Cd2Ge2P3Sb (C2)

Cd2Ge2P3Sb was derived from Cd2Sn2P3Sb (C2) by replacing Sn by Ge.

r2SCAN: meta-GGA DFT (our DFT code), gave the structure
HSE06: hybrid DFT (our DFT code), relaxed for itself
PBEsol: plane-wave DFT (our DFT code), relaxed for itself

Computing times, on virtual CPUs of a shared AMD EPYC server
Method | k-points | One run
r2SCAN (our DFT code) | 7×7×7 | 4.1 min on 2 CPUs
PBEsol (our DFT code) | 7×7×7 | 3.2 min on 1 CPU
r2SCAN+rVV10 (our DFT code) | 7×7×7 | 1.7 min on 2 CPUs
TASK (VASP) | 7×7×7 | not given
r2SCAN0 (VASP) | 3×3×3 | not given
HSE06 (our DFT code) | 7×7×7 | 4.2 min on 12 CPUs
One run is the wall time to compute the 8-atom cell from scratch, at fixed geometry with those k-points, plus any analysis of its bands, orbitals and charges, which differs between methods. Semilocal runs correct the energies, forces and stresses of r2SCAN0 (VASP) for a coarse k-mesh, and a single run's time leaves them out.

Spin-orbit coupling is left out of the properties listed below, though the crystal holds Sb. The formation energy's elemental references include orthorhombic P.

Property | Method and value
Band gap (eV) | r2SCAN gives 0.66, HSE06 gives 1.03, PBEsol gives 0.29
Formation energy (eV/atom) | r2SCAN gives −0.100, HSE06 gives −0.099, PBEsol gives −0.032
Volume per atom (Å³) | r2SCAN gives 24.49, HSE06 gives 24.50, PBEsol gives 24.08
Harmonic-mean electron mass (m_e) | r2SCAN gives 0.070, HSE06 gives 0.086
Harmonic-mean hole mass (m_e) | r2SCAN gives 0.13, HSE06 gives 0.15

In r2SCAN the gap is direct; the valence edge is mainly P p and Sb p. r2SCAN0 typically makes a semiconductor's gap 0.7 eV too wide. The hybrid r2SCAN0 in the program VASP disagrees on the band gap, giving 1.83 eV.

At 0 K, r2SCAN finds no imaginary vibration at the zone centre.

Monoclinic, C2 (No. 5), with a = 12.542 Å, b = 5.875 Å, c = 5.973 Å, β = 117.1°
P 2b (0, 0.744, 1/2), 4c (0.2505, 0.275, 0.714)
Cd 4c (0.3646, 0.498, 0.135)
Ge 4c (0.3698, 0.034, 0.605)
Sb 2a (0, 0.290, 0)

Cd has 3 P at 2.55 to 2.61 and 1 Sb at 2.78 Å; Ge has 3 P at 2.35 to 2.37 and 1 Sb at 2.60 Å.